Relaxed structures: Yb3Pd4

In Yb3Pd4, one Yb atom in 12 was replaced by Ca or Ta. All runs used one cell of 28 atoms, in which the atoms and the lattice relaxed.

Yb3Pd4 (R-3), relaxed in r2SCAN:
{"group": "R-3", "cell": {"a": 13.024, "c": 5.72}, "sites": [["Pd", "3a", 0, 0, 0], ["Pd", "3b", 0, 0, 0.5], ["Pd", "18f", 0.0518, 0.7836, 0.7182], ["Yb", "18f", 0.0421, 0.8317, 0.2349]]}

Ca substituting for Yb in Yb3Pd4 (R-3), 1 in 12, relaxed in r2SCAN:
28
Lattice="0.0034 -7.5195 -3.8237 6.5236 -3.7536 3.8058 -6.5307 -3.7538 3.8177" pbc="T T T"
Pd -0.038 -7.518 -0.963
Pd 2.085 -9.991 0.282
Pd -3.159 -8.094 0.293
Pd 1.056 -4.452 0.279
Yb -0.817 -9.895 0.552
Ca 2.472 -7.043 0.558
Yb -1.652 -5.609 0.559
Yb 4.046 -11.756 1.33
Yb -5.699 -8.907 1.339
Yb 1.643 -1.879 1.349
Pd -3.342 -10.685 1.579
Pd 4.453 -8.85 1.598
Pd -1.074 -3.016 1.618
Pd -0.037 -7.522 1.902
Pd 1.077 -12.009 2.189
Pd -4.441 -6.194 2.197
Pd 3.367 -4.321 2.204
Yb -1.647 -13.122 2.456
Yb 5.704 -6.13 2.459
Yb -4.065 -3.287 2.479
Yb 1.651 -9.4 3.235
Yb 0.828 -5.153 3.238
Yb -2.487 -7.989 3.251
Pd -1.046 -10.527 3.506
Pd 3.181 -6.923 3.537
Pd -2.084 -5.079 3.511
Pd 6.51 -3.752 3.805
Pd -0.012 -7.515 4.761

Ca substituting for Yb in Yb3Pd4 (R-3), 1 in 12, relaxed in PBEsol:
28
Lattice="0.0039 -7.4396 -3.7911 6.4521 -3.7132 3.7714 -6.4577 -3.7119 3.7823" pbc="T T T"
Pd -0.039 -7.438 -0.957
Pd 2.06 -9.871 0.271
Pd -3.11 -8.008 0.284
Pd 1.038 -4.416 0.272
Yb -0.803 -9.801 0.553
Ca 2.454 -6.959 0.561
Yb -1.644 -5.544 0.561
Yb 3.993 -11.638 1.307
Yb -5.638 -8.8 1.317
Yb 1.637 -1.863 1.327
Pd -3.315 -10.567 1.569
Pd 4.407 -8.766 1.586
Pd -1.054 -2.974 1.607
Pd -0.034 -7.441 1.882
Pd 1.06 -11.888 2.163
Pd -4.395 -6.116 2.171
Pd 3.344 -4.276 2.179
Yb -1.638 -12.975 2.439
Yb 5.645 -6.077 2.444
Yb -4.011 -3.242 2.465
Yb 1.647 -9.302 3.196
Yb -2.467 -7.912 3.211
Yb 0.816 -5.086 3.201
Pd -1.025 -10.403 3.477
Pd 3.134 -6.845 3.508
Pd -2.057 -5.034 3.483
Pd 6.436 -3.712 3.769
Pd -0.011 -7.434 4.716

Ta substituting for Yb in Yb3Pd4 (R-3), 1 in 12, relaxed in r2SCAN:
28
Lattice="-0.0382 -7.49 -3.7618 6.4956 -3.7555 3.8476 -6.467 -3.783 3.7716" pbc="T T T"
Pd 0.002 -7.49 -3.719
Pd 0.32 -7.456 -0.854
Pd -3.244 -8.147 0.307
Pd 2.029 -9.667 0.363
Pd 1.177 -4.81 0.365
Yb -0.903 -9.803 0.578
Ta 2.598 -7.031 0.645
Yb -1.638 -5.707 0.57
Yb -5.731 -8.856 1.329
Yb 1.626 -2.017 1.305
Yb 4.013 -11.695 1.41
Pd -1.113 -3.096 1.553
Pd 4.337 -8.75 1.657
Pd -3.466 -10.701 1.823
Pd 0.281 -7.462 1.901
Pd 1.008 -11.962 2.223
Pd -4.411 -6.249 2.207
Pd 3.298 -4.383 2.199
Yb -4.035 -3.281 2.407
Yb -1.681 -13.162 2.498
Yb 5.628 -6.078 2.511
Yb -2.395 -7.993 3.238
Yb 1.629 -9.458 3.305
Yb 0.767 -5.068 3.27
Pd 3.038 -6.941 3.398
Pd -1.21 -10.579 3.539
Pd -2.136 -5.032 3.527
Pd 0.043 -7.501 4.758

Ta substituting for Yb in Yb3Pd4 (R-3), 1 in 12, relaxed in PBEsol:
28
Lattice="-0.0264 -7.4054 -3.7237 6.4325 -3.7241 3.8108 -6.4027 -3.7371 3.7467" pbc="T T T"
Pd 0.015 -7.415 -3.681
Pd 0.325 -7.377 -0.843
Pd -3.204 -8.062 0.312
Pd 1.149 -4.735 0.345
Pd 2.013 -9.565 0.366
Yb -0.88 -9.7 0.589
Ta 2.587 -6.93 0.644
Yb -1.628 -5.645 0.576
Yb -5.681 -8.749 1.32
Yb 1.628 -1.999 1.29
Yb 3.976 -11.58 1.396
Pd -1.093 -3.05 1.545
Pd 4.295 -8.664 1.653
Pd -3.427 -10.577 1.805
Pd 0.294 -7.373 1.894
Pd 0.995 -11.857 2.21
Pd -4.361 -6.172 2.196
Pd 3.275 -4.367 2.157
Yb -3.98 -3.237 2.406
Yb -1.666 -13.03 2.496
Yb 5.587 -6.036 2.496
Yb -2.352 -7.901 3.205
Yb 0.758 -4.988 3.237
Yb 1.624 -9.37 3.282
Pd 2.995 -6.868 3.389
Pd -1.181 -10.464 3.516
Pd -2.102 -4.981 3.509
Pd 0.061 -7.414 4.724
